Relaxed structures: Pt3Ni

One point defect at a time was put into Pt3Ni: Ni vacancy; Ni-on-Pt antisite (next to 12 Pt); Pt vacancy (next to 3 Ni and 9 Pt). The perfect cell has 36 atoms. Its lattice was held, and the atoms relaxed.

Pt3Ni (P-6m2), spin-polarized, relaxed in r2SCAN:
{"group": "P-6m2", "cell": {"a": 2.736, "c": 8.923}, "sites": [["Ni", "1a", 0, 0, 0], ["Pt", "1b", 0, 0, 0.5], ["Pt", "2h", "1/3", "2/3", 0.2296]]}

Pt3Ni (P-6m2), spin-polarized, relaxed in PBEsol:
{"group": "P-6m2", "cell": {"a": 2.705, "c": 8.926}, "sites": [["Ni", "1a", 0, 0, 0], ["Pt", "1b", 0, 0, 0.5], ["Pt", "2h", "1/3", "2/3", 0.2322]]}

A neutral Ni vacancy in Pt3Ni (P-6m2), 36-atom cell, spin-polarized, relaxed in r2SCAN:
{"group": "P-6m2", "cell": {"a": 8.209, "c": 8.923}, "sites": [["Ni", "1c", "1/3", "2/3", 0], ["Ni", "1e", "2/3", "1/3", 0], ["Ni", "6l", 0, 0.3314, 0], ["Pt", "1b", 0, 0, 0.5], ["Pt", "1d", "1/3", "2/3", 0.5], ["Pt", "1f", "2/3", "1/3", 0.5], ["Pt", "6m", 0.0001, 0.3334, 0.5], ["Pt", "6n", 0.1099, 0.2197, 0.2264], ["Pt", "6n", 0.111, 0.5555, 0.2295], ["Pt", "6n", 0.4426, 0.2213, 0.2292]]}

A neutral Ni vacancy in Pt3Ni (P-6m2), 36-atom cell, spin-polarized, relaxed in PBEsol:
{"group": "P-6m2", "cell": {"a": 8.116, "c": 8.926}, "sites": [["Ni", "1a", 0, 0, 0], ["Ni", "1c", "1/3", "2/3", 0], ["Ni", "6l", 0.0016, 0.3328, 0], ["Pt", "1b", 0, 0, 0.5], ["Pt", "1d", "1/3", "2/3", 0.5], ["Pt", "1f", "2/3", "1/3", 0.5], ["Pt", "6m", 0.3339, 0.0007, 0.5], ["Pt", "6n", 0.1094, 0.5547, 0.2318], ["Pt", "6n", 0.1111, 0.2223, 0.2333], ["Pt", "6n", 0.4471, 0.2236, 0.2263]]}

A neutral Ni-on-Pt antisite (next to 12 Pt) in Pt3Ni (P-6m2), 36-atom cell, spin-polarized, relaxed in r2SCAN:
{"group": "P-6m2", "cell": {"a": 8.209, "c": 8.923}, "sites": [["Ni", "1a", 0, 0, 0], ["Ni", "1b", 0, 0, 0.5], ["Ni", "1c", "1/3", "2/3", 0], ["Ni", "1e", "2/3", "1/3", 0], ["Ni", "6l", 0.0001, 0.3328, 0], ["Pt", "1d", "1/3", "2/3", 0.5], ["Pt", "1f", "2/3", "1/3", 0.5], ["Pt", "6m", 0.3285, 0.0001, 0.5], ["Pt", "6n", 0.1109, 0.2218, 0.2328], ["Pt", "6n", 0.111, 0.5555, 0.2304], ["Pt", "6n", 0.4441, 0.2221, 0.2309]]}

A neutral Ni-on-Pt antisite (next to 12 Pt) in Pt3Ni (P-6m2), 36-atom cell, spin-polarized, relaxed in PBEsol:
{"group": "P-6m2", "cell": {"a": 8.116, "c": 8.926}, "sites": [["Ni", "1a", 0, 0, 0], ["Ni", "1b", 0, 0, 0.5], ["Ni", "1c", "1/3", "2/3", 0], ["Ni", "1e", "2/3", "1/3", 0], ["Ni", "6l", 0.0013, 0.3322, 0], ["Pt", "1d", "1/3", "2/3", 0.5], ["Pt", "1f", "2/3", "1/3", 0.5], ["Pt", "6m", 0.3291, 0.0002, 0.5], ["Pt", "6n", 0.1105, 0.2211, 0.2362], ["Pt", "6n", 0.1109, 0.5554, 0.233], ["Pt", "6n", 0.4443, 0.2221, 0.2326]]}

A neutral Pt vacancy (next to 3 Ni and 9 Pt) in Pt3Ni (P-6m2), 36-atom cell, spin-polarized, relaxed in r2SCAN (doubtful: the cells may be in different spin or electronic states, so their differences needn't come from the stated change):
{"group": "P3m1", "cell": {"a": 8.209, "c": 8.923}, "sites": [["Ni", "3d", 0.2211, 0.4423, 0.0045], ["Ni", "3d", 0.2286, 0.1143, 0.0001], ["Ni", "3d", 0.5533, 0.1066, 0.006], ["Pt", "1a", 0, 0, 0.7695], ["Pt", "1b", "1/3", "2/3", 0.2295], ["Pt", "1b", "1/3", "2/3", 0.7696], ["Pt", "1c", "2/3", "1/3", 0.2298], ["Pt", "1c", "2/3", "1/3", 0.7725], ["Pt", "3d", 0.2206, 0.1103, 0.4937], ["Pt", "3d", 0.2218, 0.4436, 0.4976], ["Pt", "3d", 0.5556, 0.1112, 0.4976], ["Pt", "6e", 0.0004, 0.3257, 0.2306], ["Pt", "6e", 0.3329, 0.0003, 0.7691]]}

A neutral Pt vacancy (next to 3 Ni and 9 Pt) in Pt3Ni (P-6m2), 36-atom cell, spin-polarized, relaxed in PBEsol:
{"group": "P3m1", "cell": {"a": 8.116, "c": 8.926}, "sites": [["Ni", "3d", 0.2123, 0.1062, 0.0045], ["Ni", "3d", 0.2209, 0.4419, 0.0023], ["Ni", "3d", 0.5536, 0.1073, 0.0037], ["Pt", "1a", 0, 0, 0.7644], ["Pt", "1b", "1/3", "2/3", 0.2319], ["Pt", "1b", "1/3", "2/3", 0.7678], ["Pt", "1c", "2/3", "1/3", 0.2327], ["Pt", "1c", "2/3", "1/3", 0.7704], ["Pt", "3d", 0.2207, 0.1103, 0.4928], ["Pt", "3d", 0.2217, 0.4433, 0.4979], ["Pt", "3d", 0.5555, 0.111, 0.4985], ["Pt", "6e", 0, 0.3251, 0.2319], ["Pt", "6e", 0.3333, 0.0005, 0.7682]]}
